NiIn2 (I4/mcm)

The starting structure is that of AgIn2 (I4/mcm), with Ag replaced by Ni.

PBE: plane-wave DFT (Quantum ESPRESSO), gave the structure
PET-OMat-S: machine-learned potential, relaxed for itself

Computing times, on virtual CPUs of a shared server
Method | k-points | One run
PBE (Quantum ESPRESSO) | 9×9×9 | 2.9 min on 8 CPUs
PET-OMat-S | n/a | under 1 s on 1 CPU
One run is the wall time to compute the 6-atom cell from scratch, at fixed geometry with those k-points, plus any analysis of its bands, orbitals and charges, which differs between methods.

The density of states is a broadened average over interpolated bands, and can be 20% or more from the value at the Fermi level itself. The properties listed below are for a state with no moment on Ni.

The crystal is tetragonal (I4/mcm). Its primitive cell in extended XYZ format, in Å:
6
Lattice="-3.2278 3.2278 2.7485 3.2278 -3.2278 2.7485 3.2278 3.2278 -2.7485" pbc="T T T"
Ni 0 0 4.123
Ni 0 0 1.374
In 1.126 2.102 0
In 4.354 1.126 0
In -1.126 2.102 2.748
In 2.102 1.126 2.748

Property | PBE | PET-OMat-S
Formation energy (eV/atom) | −0.112 | −0.120
Volume per atom (Å³) | 19.09 | 19.04
Bulk modulus (GPa) | n/a | 57
Density of states at E_F (states/eV per atom) | 0.46 | n/a

It has no band gap in PBE. With 12×12×12 k-points in place of 9×9×9, PBE gives a density of states at E_F of 0.50 states/eV per atom.

At 0 K, PET-OMat-S finds no imaginary vibration in a supercell of 48 atoms.